Crystal record: Ti3NbCN3 (R3m)

The starting structure is that of TiN (Fm-3m), with 1/4 of the N replaced by C and 1/4 of the Ti replaced by Nb in one ordered arrangement.

Method
We optimised the atoms and lattice with plane-wave PBEsol, keeping the symmetry. For comparison we relaxed it with the machine-learned potential MACE-MPA-0.

Computing times, on virtual CPUs of a shared Intel Xeon (Granite Rapids) server
Method | k-points | One run
PBEsol | 14×14×14 | 2.6 min on 2 CPUs
r2SCAN | 14×14×14 | 2.6 min on 2 CPUs
MACE-MPA-0 | n/a | under 1 s on 1 CPU
One run is the wall time to compute the 8-atom cell from scratch, at fixed geometry with those k-points, plus any analysis of its bands, orbitals and charges, which differs between methods.

The density of states is a broadened average over interpolated bands, and can be 20% or more from the value at the Fermi level itself. The formation energy's elemental references include diamond-cubic C.

Structure
data_Ti3NbCN3
_symmetry_space_group_name_H-M 'R3m'
_symmetry_Int_Tables_number 160
_cell_length_a 3.018
_cell_length_b 3.018
_cell_length_c 29.679
_cell_angle_alpha 90
_cell_angle_beta 90
_cell_angle_gamma 120
loop_
_atom_site_label
_atom_site_fract_x
_atom_site_fract_y
_atom_site_fract_z
C1 0 0 0.1277
N1 0 0 0.3714
N2 0 0 0.8768
N3 0 0 0.6242
Ti1 0 0 0.9976
Ti2 0 0 0.5008
Ti3 0 0 0.2509
Nb1 0 0 0.7507

Stability
At 0 K, MACE-MPA-0 finds no imaginary vibration in a supercell of 32 atoms.

Properties
Property | PBEsol | MACE-MPA-0
Formation energy (eV/atom) | −1.555 | −1.422
Volume per atom (Å³) | 9.76 | 10.01
Bulk modulus (GPa) | n/a | 270
Density of states at E_F (states/eV per atom) | 0.38 | n/a

It has no band gap in PBEsol, and the states at the Fermi level are mainly Ti d.